Relaxed structures: VCr

In VCr, one Cr atom in 16 was replaced by Co, Ni or Pt. All runs used one cell of 32 atoms, in which the atoms and the lattice relaxed.

Ni substituting for Cr in VCr (Pm-3m), 1 in 16, relaxed in PBEsol (Quantum ESPRESSO):
{"group": "Fm-3m", "cell": {"a": 11.504}, "sites": [["Cr", "4b", 0, 0, 0.5], ["Cr", "8c", 0.25, 0.25, 0.25], ["Cr", "24d", 0, 0.25, 0.25], ["Cr", "24e", 0, 0, 0.2487], ["Ni", "4a", 0, 0, 0], ["V", "32f", 0.125, 0.125, 0.375], ["V", "32f", 0.1261, 0.1261, 0.1261]]}

Pt substituting for Cr in VCr (Pm-3m), 1 in 16, relaxed in PBEsol (Quantum ESPRESSO):
{"group": "Fm-3m", "cell": {"a": 11.549}, "sites": [["Cr", "4b", 0, 0, 0.5], ["Cr", "8c", 0.25, 0.25, 0.25], ["Cr", "24d", 0, 0.25, 0.25], ["Cr", "24e", 0, 0, 0.2501], ["Pt", "4a", 0, 0, 0], ["V", "32f", 0.1245, 0.1245, 0.3755], ["V", "32f", 0.1281, 0.1281, 0.1281]]}

Pt substituting for Cr in VCr (Pm-3m), 1 in 16, relaxed in r2SCAN (VASP):
{"group": "Fm-3m", "cell": {"a": 11.619}, "sites": [["Cr", "4b", 0, 0, 0.5], ["Cr", "8c", 0.25, 0.25, 0.25], ["Cr", "24d", 0, 0.25, 0.25], ["Cr", "24e", 0, 0, 0.2501], ["Pt", "4a", 0, 0, 0], ["V", "32f", 0.1244, 0.1244, 0.3756], ["V", "32f", 0.1282, 0.1282, 0.1282]]}
